Relaxed structures: TiSi3C4

Biaxial strain was applied to TiSi3C4 in the (001) plane. Positive strain is tensile. Indices refer to the conventional cell of the ordered crystal (Pmm2). The atoms and the rest of the lattice relaxed, so that the only stress is the imposed one.

TiSi3C4 (Pmm2), relaxed in r2SCAN (our DFT code):
{"group": "Pmm2", "cell": {"a": 3.126, "b": 6.321, "c": 4.46}, "sites": [["C", "1c", 0.5, 0, 0.5309], ["C", "1d", 0.5, 0.5, 0.4925], ["C", "2g", 0, 0.2653, 0.9896], ["Si", "1b", 0, 0.5, 0.2486], ["Si", "2h", 0.5, 0.2566, 0.7502], ["Ti", "1a", 0, 0, 0.2484]]}

TiSi3C4 (Pmm2), relaxed in r2SCAN+D3(BJ)-ATM (our DFT code):
{"group": "Pmm2", "cell": {"a": 3.118, "b": 6.306, "c": 4.449}, "sites": [["C", "1c", 0.5, 0, 0.5309], ["C", "1d", 0.5, 0.5, 0.4925], ["C", "2g", 0, 0.2654, 0.9896], ["Si", "1b", 0, 0.5, 0.2487], ["Si", "2h", 0.5, 0.2566, 0.7502], ["Ti", "1a", 0, 0, 0.2481]]}

TiSi3C4 (Pmm2), relaxed in MS1 (VASP):
{"group": "Pmm2", "cell": {"a": 3.133, "b": 6.335, "c": 4.475}, "sites": [["C", "1c", 0.5, 0, 0.5323], ["C", "1d", 0.5, 0.5, 0.4918], ["C", "2g", 0, 0.2658, 0.9892], ["Si", "1b", 0, 0.5, 0.2483], ["Si", "2h", 0.5, 0.2569, 0.7502], ["Ti", "1a", 0, 0, 0.2486]]}

TiSi3C4 (Pmm2), relaxed in LDA (CP2K):
{"group": "Pmm2", "cell": {"a": 3.093, "b": 6.256, "c": 4.417}, "sites": [["C", "1c", 0.5, 0, 0.5292], ["C", "1d", 0.5, 0.5, 0.4934], ["C", "2g", 0, 0.265, 0.99], ["Si", "1b", 0, 0.5, 0.25], ["Si", "2h", 0.5, 0.256, 0.75], ["Ti", "1a", 0, 0, 0.2473]]}

TiSi3C4 (Pmm2), -0.5% biaxial strain in the (001) plane, relaxed in r2SCAN (our DFT code):
{"group": "Pmm2", "cell": {"a": 3.11, "b": 6.289, "c": 4.479}, "sites": [["C", "1c", 0.5, 0, 0.5309], ["C", "1d", 0.5, 0.5, 0.4925], ["C", "2g", 0, 0.2652, 0.9894], ["Si", "1b", 0, 0.5, 0.2487], ["Si", "2h", 0.5, 0.2565, 0.7502], ["Ti", "1a", 0, 0, 0.2487]]}

TiSi3C4 (Pmm2), -0.5% biaxial strain in the (001) plane, relaxed in PBEsol (our DFT code):
{"group": "Pmm2", "cell": {"a": 3.104, "b": 6.278, "c": 4.476}, "sites": [["C", "1c", 0.5, 0, 0.5292], ["C", "1d", 0.5, 0.5, 0.4932], ["C", "2g", 0, 0.2646, 0.99], ["Si", "1b", 0, 0.5, 0.2498], ["Si", "2h", 0.5, 0.2562, 0.7499], ["Ti", "1a", 0, 0, 0.248]]}

TiSi3C4 (Pmm2), -0.5% biaxial strain in the (001) plane, relaxed in r2SCAN+D3(BJ)-ATM (our DFT code):
{"group": "Pmm2", "cell": {"a": 3.102, "b": 6.274, "c": 4.469}, "sites": [["C", "1c", 0.5, 0, 0.531], ["C", "1d", 0.5, 0.5, 0.4926], ["C", "2g", 0, 0.2652, 0.9894], ["Si", "1b", 0, 0.5, 0.2489], ["Si", "2h", 0.5, 0.2565, 0.7501], ["Ti", "1a", 0, 0, 0.2485]]}

TiSi3C4 (Pmm2), -0.5% biaxial strain in the (001) plane, relaxed in MS1 (VASP):
{"group": "Pmm2", "cell": {"a": 3.117, "b": 6.304, "c": 4.493}, "sites": [["C", "1c", 0.5, 0, 0.5323], ["C", "1d", 0.5, 0.5, 0.4919], ["C", "2g", 0, 0.2657, 0.989], ["Si", "1b", 0, 0.5, 0.2486], ["Si", "2h", 0.5, 0.2568, 0.7502], ["Ti", "1a", 0, 0, 0.2487]]}

TiSi3C4 (Pmm2), -0.5% biaxial strain in the (001) plane, relaxed in LDA (CP2K):
{"group": "Pmm2", "cell": {"a": 3.077, "b": 6.224, "c": 4.437}, "sites": [["C", "1c", 0.5, 0, 0.5293], ["C", "1d", 0.5, 0.5, 0.4934], ["C", "2g", 0, 0.2649, 0.9898], ["Si", "1b", 0, 0.5, 0.2502], ["Si", "2h", 0.5, 0.256, 0.7499], ["Ti", "1a", 0, 0, 0.2477]]}

TiSi3C4 (Pmm2), +0.5% biaxial strain in the (001) plane, relaxed in r2SCAN (our DFT code):
{"group": "Pmm2", "cell": {"a": 3.141, "b": 6.353, "c": 4.441}, "sites": [["C", "1c", 0.5, 0, 0.5308], ["C", "1d", 0.5, 0.5, 0.4924], ["C", "2g", 0, 0.2654, 0.9898], ["Si", "1b", 0, 0.5, 0.2484], ["Si", "2h", 0.5, 0.2566, 0.7503], ["Ti", "1a", 0, 0, 0.2481]]}

TiSi3C4 (Pmm2), +0.5% biaxial strain in the (001) plane, relaxed in PBEsol (our DFT code):
{"group": "Pmm2", "cell": {"a": 3.135, "b": 6.341, "c": 4.434}, "sites": [["C", "1c", 0.5, 0, 0.529], ["C", "1d", 0.5, 0.5, 0.4931], ["C", "2g", 0, 0.2648, 0.9904], ["Si", "1b", 0, 0.5, 0.2495], ["Si", "2h", 0.5, 0.2563, 0.7501], ["Ti", "1a", 0, 0, 0.2473]]}

TiSi3C4 (Pmm2), +0.5% biaxial strain in the (001) plane, relaxed in r2SCAN+D3(BJ)-ATM (our DFT code):
{"group": "Pmm2", "cell": {"a": 3.134, "b": 6.337, "c": 4.429}, "sites": [["C", "1c", 0.5, 0, 0.5309], ["C", "1d", 0.5, 0.5, 0.4925], ["C", "2g", 0, 0.2655, 0.9898], ["Si", "1b", 0, 0.5, 0.2486], ["Si", "2h", 0.5, 0.2566, 0.7503], ["Ti", "1a", 0, 0, 0.2479]]}

TiSi3C4 (Pmm2), +0.5% biaxial strain in the (001) plane, relaxed in MS1 (VASP):
{"group": "Pmm2", "cell": {"a": 3.148, "b": 6.367, "c": 4.456}, "sites": [["C", "1c", 0.5, 0, 0.5322], ["C", "1d", 0.5, 0.5, 0.4917], ["C", "2g", 0, 0.2659, 0.9894], ["Si", "1b", 0, 0.5, 0.2481], ["Si", "2h", 0.5, 0.2569, 0.7503], ["Ti", "1a", 0, 0, 0.2486]]}

TiSi3C4 (Pmm2), +0.5% biaxial strain in the (001) plane, relaxed in LDA (CP2K):
{"group": "Pmm2", "cell": {"a": 3.108, "b": 6.287, "c": 4.396}, "sites": [["C", "1c", 0.5, 0, 0.5291], ["C", "1d", 0.5, 0.5, 0.4933], ["C", "2g", 0, 0.2651, 0.9902], ["Si", "1b", 0, 0.5, 0.2498], ["Si", "2h", 0.5, 0.2561, 0.7501], ["Ti", "1a", 0, 0, 0.247]]}

TiSi3C4 (Pmm2), +1% biaxial strain in the (001) plane, relaxed in r2SCAN (our DFT code):
{"group": "Pmm2", "cell": {"a": 3.157, "b": 6.384, "c": 4.421}, "sites": [["C", "1c", 0.5, 0, 0.5307], ["C", "1d", 0.5, 0.5, 0.4924], ["C", "2g", 0, 0.2655, 0.99], ["Si", "1b", 0, 0.5, 0.2483], ["Si", "2h", 0.5, 0.2567, 0.7504], ["Ti", "1a", 0, 0, 0.2478]]}

TiSi3C4 (Pmm2), +1% biaxial strain in the (001) plane, relaxed in PBEsol (our DFT code):
{"group": "Pmm2", "cell": {"a": 3.151, "b": 6.372, "c": 4.413}, "sites": [["C", "1c", 0.5, 0, 0.529], ["C", "1d", 0.5, 0.5, 0.4931], ["C", "2g", 0, 0.2649, 0.9906], ["Si", "1b", 0, 0.5, 0.2493], ["Si", "2h", 0.5, 0.2564, 0.7502], ["Ti", "1a", 0, 0, 0.247]]}

TiSi3C4 (Pmm2), +1% biaxial strain in the (001) plane, relaxed in r2SCAN+D3(BJ)-ATM (our DFT code):
{"group": "Pmm2", "cell": {"a": 3.149, "b": 6.368, "c": 4.409}, "sites": [["C", "1c", 0.5, 0, 0.5308], ["C", "1d", 0.5, 0.5, 0.4925], ["C", "2g", 0, 0.2656, 0.99], ["Si", "1b", 0, 0.5, 0.2484], ["Si", "2h", 0.5, 0.2567, 0.7504], ["Ti", "1a", 0, 0, 0.2475]]}

TiSi3C4 (Pmm2), +1% biaxial strain in the (001) plane, relaxed in MS1 (VASP):
{"group": "Pmm2", "cell": {"a": 3.164, "b": 6.399, "c": 4.437}, "sites": [["C", "1c", 0.5, 0, 0.5322], ["C", "1d", 0.5, 0.5, 0.4916], ["C", "2g", 0, 0.266, 0.9896], ["Si", "1b", 0, 0.5, 0.2478], ["Si", "2h", 0.5, 0.257, 0.7504], ["Ti", "1a", 0, 0, 0.2485]]}

TiSi3C4 (Pmm2), +1% biaxial strain in the (001) plane, relaxed in LDA (CP2K):
{"group": "Pmm2", "cell": {"a": 3.124, "b": 6.318, "c": 4.376}, "sites": [["C", "1c", 0.5, 0, 0.529], ["C", "1d", 0.5, 0.5, 0.4933], ["C", "2g", 0, 0.2652, 0.9905], ["Si", "1b", 0, 0.5, 0.2497], ["Si", "2h", 0.5, 0.2561, 0.7502], ["Ti", "1a", 0, 0, 0.2467]]}

TiSi3C4 (Pmm2), +1% biaxial strain in the (001) plane, other dimensions held, relaxed in r2SCAN (our DFT code):
{"group": "Pmm2", "cell": {"a": 3.157, "b": 6.384, "c": 4.46}, "sites": [["C", "1c", 0.5, 0, 0.5306], ["C", "1d", 0.5, 0.5, 0.4923], ["C", "2g", 0, 0.2653, 0.9899], ["Si", "1b", 0, 0.5, 0.2481], ["Si", "2h", 0.5, 0.2566, 0.7504], ["Ti", "1a", 0, 0, 0.2484]]}

TiSi3C4 (Pmm2), +1% biaxial strain in the (001) plane, other dimensions held, relaxed in PBEsol (our DFT code):
{"group": "Pmm2", "cell": {"a": 3.151, "b": 6.372, "c": 4.455}, "sites": [["C", "1c", 0.5, 0, 0.5289], ["C", "1d", 0.5, 0.5, 0.493], ["C", "2g", 0, 0.2647, 0.9905], ["Si", "1b", 0, 0.5, 0.2491], ["Si", "2h", 0.5, 0.2563, 0.7502], ["Ti", "1a", 0, 0, 0.2477]]}

TiSi3C4 (Pmm2), +1% biaxial strain in the (001) plane, other dimensions held, relaxed in r2SCAN+D3(BJ)-ATM (our DFT code):
{"group": "Pmm2", "cell": {"a": 3.149, "b": 6.368, "c": 4.449}, "sites": [["C", "1c", 0.5, 0, 0.5307], ["C", "1d", 0.5, 0.5, 0.4924], ["C", "2g", 0, 0.2654, 0.9899], ["Si", "1b", 0, 0.5, 0.2483], ["Si", "2h", 0.5, 0.2566, 0.7504], ["Ti", "1a", 0, 0, 0.2482]]}

TiSi3C4 (Pmm2), +1% biaxial strain in the (001) plane, other dimensions held, relaxed in MS1 (VASP):
{"group": "Pmm2", "cell": {"a": 3.164, "b": 6.399, "c": 4.475}, "sites": [["C", "1c", 0.5, 0, 0.5321], ["C", "1d", 0.5, 0.5, 0.4916], ["C", "2g", 0, 0.2658, 0.9895], ["Si", "1b", 0, 0.5, 0.2477], ["Si", "2h", 0.5, 0.2569, 0.7504], ["Ti", "1a", 0, 0, 0.2489]]}

TiSi3C4 (Pmm2), +1% biaxial strain in the (001) plane, other dimensions held, relaxed in LDA (CP2K):
{"group": "Pmm2", "cell": {"a": 3.124, "b": 6.318, "c": 4.417}, "sites": [["C", "1c", 0.5, 0, 0.5289], ["C", "1d", 0.5, 0.5, 0.4932], ["C", "2g", 0, 0.265, 0.9903], ["Si", "1b", 0, 0.5, 0.2495], ["Si", "2h", 0.5, 0.256, 0.7502], ["Ti", "1a", 0, 0, 0.2473]]}
